Relaxed structures: InAl2N3

In InAl2N3, one Al atom in 8 (site 2 of 2) was replaced by Zn, Ge or Sn. All runs used one cell of 24 atoms, in which the atoms and the lattice relaxed.

Zn substituting for Al (site 2 of 2) in InAl2N3 (Cmc21), 1 in 8, relaxed in r2SCAN (VASP):
24
Lattice="-3.2322 0.0062 5.1745 -3.2334 -0.0058 -5.1753 -1.6158 -8.6469 -0.0101" pbc="T T T"
N -3.239 -1.683 -3.272
N -4.85 -5.033 -3.052
Al -4.849 -6.871 -2.613
In -3.24 -3.71 -2.612
Al -4.843 -0.853 -2.609
N -4.849 -6.989 -0.686
N -4.849 -0.952 -0.676
N -1.619 -0.953 -0.677
N -6.462 -3.605 -0.478
N -3.235 -3.608 -0.462
Al -6.463 -7.802 -0.019
Al -3.235 -7.802 -0.021
In -4.852 -4.937 -0.035
In -1.612 -4.921 -0.038
Al -6.467 -1.78 -0.012
Al -3.234 -1.78 -0.014
N -6.546 -7.748 1.885
N -3.151 -7.747 1.883
N -3.23 -1.641 1.899
N -4.843 -4.952 2.105
In -3.222 -3.687 2.549
Zn -4.847 -6.875 2.556
Al -4.858 -0.852 2.564
N -4.848 -6.973 4.601

Zn substituting for Al (site 2 of 2) in InAl2N3 (Cmc21), 1 in 8, relaxed in PBEsol (VASP) (doubtful: it relaxed to a cell whose proportions differ from the given one's by over 8%):
24
Lattice="-3.2331 0.0071 5.184 -3.2339 -0.0063 -5.1845 -1.6157 -8.6329 -0.0113" pbc="T T T"
N -3.24 -1.685 -3.276
N -4.851 -5.014 -3.065
Al -4.85 -6.855 -2.62
In -3.238 -3.708 -2.615
Al -4.845 -0.854 -2.612
N -4.85 -6.97 -0.691
N -4.85 -0.952 -0.676
N -1.619 -0.954 -0.678
N -6.463 -3.607 -0.484
N -3.235 -3.611 -0.471
Al -6.463 -7.784 -0.02
Al -3.237 -7.785 -0.022
In -4.852 -4.928 -0.03
In -1.613 -4.911 -0.033
Al -6.468 -1.779 -0.011
Al -3.235 -1.781 -0.014
N -6.54 -7.728 1.888
N -3.158 -7.728 1.887
N -3.231 -1.646 1.903
N -4.844 -4.947 2.105
Zn -4.849 -6.863 2.564
In -3.224 -3.685 2.56
Al -4.858 -0.852 2.57
N -4.849 -6.953 4.603

Ge substituting for Al (site 2 of 2) in InAl2N3 (Cmc21), 1 in 8, relaxed in r2SCAN (VASP):
24
Lattice="-3.2291 0.0021 5.1851 -3.2285 -0.0014 -5.1847 -1.6136 -8.6756 -0.0028" pbc="T T T"
N -3.235 -1.62 -3.29
N -4.841 -5.058 -3.024
Al -4.841 -6.858 -2.583
In -3.204 -3.733 -2.616
Al -4.841 -0.882 -2.601
N -4.842 -7.031 -0.691
N -4.844 -0.941 -0.672
N -1.615 -0.942 -0.672
N -6.457 -3.598 -0.461
N -3.231 -3.601 -0.461
In -4.845 -4.921 -0.061
Al -6.437 -7.836 -0.034
Al -3.247 -7.838 -0.035
In -1.614 -4.89 0.015
Al -6.458 -1.788 -0.009
Al -3.229 -1.793 -0.007
N -6.457 -7.739 1.922
N -3.225 -7.733 1.922
N -3.223 -1.625 1.899
N -4.844 -5.13 2.094
Ge -4.843 -6.897 2.585
In -3.251 -3.734 2.57
Al -4.845 -0.893 2.584
N -4.843 -7.017 4.5

Ge substituting for Al (site 2 of 2) in InAl2N3 (Cmc21), 1 in 8, relaxed in PBEsol (VASP) (doubtful: it relaxed to a cell whose proportions differ from the given one's by over 8%):
24
Lattice="-3.2357 0.0047 5.1959 -3.2353 -0.0036 -5.1956 -1.6163 -8.6472 -0.0068" pbc="T T T"
N -3.238 -1.628 -3.293
N -4.85 -5.033 -3.045
Al -4.85 -6.835 -2.592
In -3.217 -3.726 -2.617
Al -4.852 -0.886 -2.603
N -4.851 -7.001 -0.694
N -4.853 -0.942 -0.671
N -1.618 -0.944 -0.671
N -6.472 -3.595 -0.474
N -3.237 -3.6 -0.47
In -4.856 -4.903 -0.061
Al -6.452 -7.804 -0.037
Al -3.252 -7.806 -0.037
In -1.617 -4.876 0.011
Al -6.471 -1.784 -0.008
Al -3.236 -1.79 -0.007
N -6.467 -7.706 1.923
N -3.235 -7.701 1.923
N -3.231 -1.633 1.907
N -4.854 -5.09 2.091
Ge -4.853 -6.864 2.585
In -3.251 -3.726 2.578
Al -4.853 -0.892 2.594
N -4.853 -6.986 4.499

Sn substituting for Al (site 2 of 2) in InAl2N3 (Cmc21), 1 in 8, relaxed in r2SCAN (VASP):
24
Lattice="-3.265 0.0001 5.2423 -3.2643 0.0002 -5.2419 -1.6319 -8.7256 0.0001" pbc="T T T"
N -3.269 -1.683 -3.329
N -4.898 -5.11 -3.011
Al -4.897 -6.938 -2.6
In -3.271 -3.744 -2.621
Al -4.878 -0.916 -2.634
N -4.897 -7.09 -0.666
N -4.9 -0.961 -0.689
N -1.63 -0.956 -0.689
N -6.546 -3.613 -0.496
N -3.248 -3.611 -0.471
In -4.9 -4.92 -0.132
Al -6.527 -7.904 -0.017
Al -3.267 -7.902 -0.017
Al -6.532 -1.809 -0.013
Al -3.263 -1.799 -0.01
In -1.628 -4.898 0.07
N -6.63 -7.854 1.918
N -3.165 -7.849 1.919
N -3.261 -1.627 1.914
N -4.892 -4.943 2.023
Sn -4.898 -6.889 2.602
In -3.253 -3.72 2.598
Al -4.917 -0.922 2.609
N -4.897 -7.044 4.685

Sn substituting for Al (site 2 of 2) in InAl2N3 (Cmc21), 1 in 8, relaxed in PBEsol (VASP) (doubtful: it relaxed to a cell whose proportions differ from the given one's by over 8%):
24
Lattice="-3.2684 0.0013 5.2523 -3.268 -0.0021 -5.252 -1.6352 -8.6999 -0.0028" pbc="T T T"
N -3.272 -1.687 -3.336
N -4.905 -5.081 -3.031
Al -4.903 -6.911 -2.608
In -3.275 -3.739 -2.623
Al -4.882 -0.92 -2.637
N -4.904 -7.059 -0.672
N -4.905 -0.962 -0.69
N -1.632 -0.957 -0.69
N -6.554 -3.615 -0.506
N -3.254 -3.614 -0.479
In -4.908 -4.907 -0.126
Al -6.533 -7.876 -0.018
Al -3.273 -7.873 -0.018
Al -6.538 -1.808 -0.014
Al -3.266 -1.798 -0.01
In -1.63 -4.881 0.07
N -6.638 -7.828 1.919
N -3.17 -7.822 1.92
N -3.263 -1.626 1.917
N -4.9 -4.926 2.02
Sn -4.905 -6.869 2.611
In -3.261 -3.713 2.604
Al -4.921 -0.925 2.615
N -4.903 -7.012 4.696
